Relaxed structures: In4Al4As3Sb5

One point defect at a time was put into In4Al4As3Sb5: As-on-Al antisite (next to 4 Sb); As vacancy (site 2 of 3); In-on-Sb antisite (site 3 of 5). The perfect cell has 48 atoms. Its lattice was held, and the atoms relaxed.

In4Al4As3Sb5 (Cm), relaxed in PBEsol:
{"group": "Cm", "cell": {"a": 7.551, "b": 4.36, "c": 28.655, "beta": 95.04}, "sites": [["Al", "2a", 0.1294, 0, 0.3883], ["Al", "2a", 0.2545, 0.5, 0.2637], ["Al", "2a", 0.3688, 0.5, 0.6064], ["Al", "2a", 0.4993, 0, 0.4977], ["As", "2a", 0.0281, 0.5, 0.5843], ["As", "2a", 0.1558, 0.5, 0.9674], ["As", "2a", 0.1582, 0, 0.4745], ["In", "2a", 0.1253, 0.5, 0.8757], ["In", "2a", 0.2463, 0, 0.7386], ["In", "2a", 0.3782, 0, 0.1347], ["In", "2a", 0.4991, 0.5, 0.9971], ["Sb", "2a", 0.0318, 0, 0.0956], ["Sb", "2a", 0.2788, 0, 0.8364], ["Sb", "2a", 0.2856, 0.5, 0.3569], ["Sb", "2a", 0.4001, 0.5, 0.6998], ["Sb", "2a", 0.4108, 0, 0.2329]]}

A neutral As-on-Al antisite (next to 4 Sb) in In4Al4As3Sb5 (Cm), 48-atom cell, spin-polarized, relaxed in PBEsol:
48
Lattice="-6.5393 3.7755 0 6.5393 3.7755 0 -2.1798 -1.2585 -28.5442" pbc="T T T"
Sb -4.361 2.518 -25.84
Sb 0 2.515 -25.84
Sb 4.363 2.519 -25.841
In -2.181 1.259 -24.744
In 2.182 1.26 -24.747
In 0 5.033 -24.744
Sb -2.262 1.307 -21.939
Sb 2.263 1.307 -21.943
Sb 0.001 4.938 -21.939
As 0.001 0 -21.027
Al -2.18 3.777 -20.979
Al 2.181 3.774 -20.979
Sb -0.001 -0.001 -18.264
Sb -2.18 3.775 -18.332
Sb 2.179 3.775 -18.332
Al -4.346 2.508 -17.428
Al -0.001 2.533 -17.428
Al 4.344 2.508 -17.427
As -4.358 2.516 -14.974
As 0 2.518 -14.974
As 4.358 2.516 -14.974
Al -2.178 1.258 -14.315
Al 2.178 1.258 -14.315
Al 0 5.036 -14.315
As -2.179 1.258 -11.847
As 2.179 1.258 -11.847
As 0 5.035 -11.847
Al 0 0 -11.219
Al -2.18 3.776 -11.222
Al 2.18 3.776 -11.222
Sb 0.001 0.001 -8.56
Sb -2.181 3.776 -8.561
Sb 2.18 3.775 -8.561
In -4.359 2.516 -7.463
In -0.001 2.518 -7.463
In 4.36 2.517 -7.463
Sb -4.36 2.514 -4.674
Sb -0.003 2.518 -4.674
Sb 4.361 2.518 -4.674
In -2.181 1.258 -3.565
In 2.179 1.258 -3.576
In -0.001 5.033 -3.565
As 2.181 1.259 -0.956
As -2.18 1.258 -0.945
As 0 5.034 -0.945
In 0.004 0.002 -0.115
In -2.183 3.777 -0.115
In 2.18 3.772 -0.115

A neutral As vacancy (site 2 of 3) in In4Al4As3Sb5 (Cm), 48-atom cell, spin-polarized, relaxed in PBEsol:
47
Lattice="-6.5393 3.7755 0 6.5393 3.7755 0 -2.1798 -1.2585 -28.5442" pbc="T T T"
Sb -4.392 2.533 -25.815
Sb -0.028 2.535 -25.802
Sb 4.33 2.528 -25.819
In -2.218 1.273 -24.664
In 2.148 1.274 -24.656
In -0.037 5.056 -24.647
Sb -2.246 1.292 -21.848
Sb 2.117 1.297 -21.842
Sb -0.071 5.075 -21.824
Al -0.066 0.05 -20.921
Al -2.256 3.805 -20.922
Al 2.111 3.815 -20.929
Sb 2.094 3.823 -18.258
Sb -0.084 0.086 -18.248
Sb -2.297 3.802 -18.248
Al 4.291 2.555 -17.378
Al -4.494 2.549 -17.295
Al -0.096 2.615 -17.295
As 4.184 2.618 -14.921
As -4.568 2.571 -14.823
As -0.151 2.67 -14.824
Al -2.335 1.345 -14.315
Al 2.027 1.349 -14.315
Al -0.381 5.253 -13.67
As -2.086 1.288 -11.867
As -4.338 4.937 -11.867
Al -6.551 3.588 -11.635
Al -2.021 3.88 -11.636
Al 2.87 3.377 -11.018
Sb -6.46 3.634 -8.867
Sb -2.014 3.783 -8.867
Sb 2.295 3.712 -8.491
In 0.026 2.36 -7.66
In -4.208 2.578 -7.661
In -1.988 6.186 -7.492
Sb -4.289 2.506 -4.816
Sb 0.046 2.466 -4.816
Sb -2.112 6.256 -4.698
In -2.13 1.255 -3.615
In -4.33 4.996 -3.616
In 0.095 4.981 -3.643
As -2.157 1.246 -0.977
As -4.337 5.023 -0.978
As 0.038 5.011 -0.996
In -6.517 3.755 -0.112
In -2.154 3.767 -0.109
In 2.203 3.764 -0.09

A neutral In-on-Sb antisite (site 3 of 5) in In4Al4As3Sb5 (Cm), 48-atom cell, spin-polarized, relaxed in PBEsol:
48
Lattice="-6.5393 3.7755 0 6.5393 3.7755 0 -2.1798 -1.2585 -28.5442" pbc="T T T"
Sb -4.385 2.531 -25.853
Sb 0 2.488 -25.853
Sb 4.38 2.529 -25.85
In -2.211 1.275 -24.722
In 2.205 1.273 -24.715
In -0.001 4.999 -24.722
Sb -2.193 1.259 -21.937
Sb 2.177 1.257 -21.928
Sb -0.006 5.022 -21.937
Al -0.013 -0.008 -21.068
Al -2.185 3.772 -21.033
Al 2.174 3.773 -21.033
In 0.007 0.004 -18.462
Sb -2.176 3.776 -18.352
Sb 2.182 3.778 -18.352
Al -4.39 2.535 -17.418
Al 0.001 2.482 -17.418
Al 4.385 2.532 -17.425
As -4.342 2.512 -14.952
As 0.004 2.535 -14.952
As 4.355 2.514 -14.957
Al -2.167 1.257 -14.304
Al 2.177 1.257 -14.307
Al 0.005 5.045 -14.304
As -2.173 1.258 -11.839
As 2.18 1.259 -11.842
As 0.003 5.041 -11.839
Al 0.004 0.002 -11.2
Al -2.177 3.777 -11.214
Al 2.183 3.777 -11.214
Sb -2.181 3.777 -8.554
Sb 2.18 3.774 -8.554
Sb 0.004 0.002 -8.542
In -4.357 2.513 -7.451
In -0.002 2.521 -7.451
In 4.36 2.517 -7.452
Sb -4.358 2.512 -4.669
Sb -0.004 2.521 -4.669
Sb 4.363 2.519 -4.67
In 2.179 1.258 -3.567
In -2.179 1.258 -3.547
In 0 5.035 -3.547
As 2.178 1.257 -0.96
As -2.18 1.258 -0.938
As 0 5.034 -0.938
In 0.003 0.002 -0.107
In -2.187 3.778 -0.109
In 2.179 3.768 -0.109
